Relaxed structures: GeS

In GeS, every S atom was replaced by O, Se or Te. Each began in the structure of GeS, and the atoms and the lattice relaxed within its symmetry.

GeO (Pnma), relaxed in rev-vdW-DF2 (VASP):
{"group": "Pnma", "cell": {"a": 9.096, "b": 3.031, "c": 4.675}, "sites": [["Ge", "4c", 0.133, 0.25, 0.2402], ["O", "4c", 0.2436, 0.75, 0.4017]]}

GeO (Pnma), relaxed in optB88-vdW (CP2K):
{"group": "Pnma", "cell": {"a": 9.252, "b": 3.08, "c": 4.705}, "sites": [["Ge", "4c", 0.1353, 0.25, 0.2376], ["O", "4c", 0.2444, 0.75, 0.3974]]}

GeSe (Pnma), relaxed in optB88-vdW (CP2K):
{"group": "Pnma", "cell": {"a": 11.288, "b": 3.928, "c": 4.509}, "sites": [["Ge", "4c", 0.1275, 0.25, 0.1215], ["Se", "4c", 0.1459, 0.75, 0.5078]]}

GeTe (Pnma), relaxed in rev-vdW-DF2 (VASP):
{"group": "Pnma", "cell": {"a": 12.001, "b": 4.228, "c": 4.268}, "sites": [["Ge", "4c", 0.1306, 0.25, 0.2842], ["Te", "4c", 0.1251, 0.75, 0.7498]]}

GeTe (Pnma), relaxed in optB88-vdW (CP2K):
{"group": "Pnma", "cell": {"a": 12.385, "b": 4.273, "c": 4.439}, "sites": [["Ge", "4c", 0.1408, 0.25, 0.3106], ["Te", "4c", 0.1265, 0.75, 0.7476]]}

GeSe (Pnma), held on the lattice of GeS, relaxed in rev-vdW-DF2 (VASP):
{"group": "Pnma", "cell": {"a": 10.574, "b": 3.684, "c": 4.28}, "sites": [["Ge", "4c", 0.1142, 0.25, 0.1053], ["Se", "4c", 0.1444, 0.75, 0.5112]]}

GeSe (Pnma), held on the lattice of GeS, relaxed in optB88-vdW (CP2K):
{"group": "Pnma", "cell": {"a": 10.821, "b": 3.712, "c": 4.405}, "sites": [["Ge", "4c", 0.1179, 0.25, 0.1155], ["Se", "4c", 0.145, 0.75, 0.5129]]}
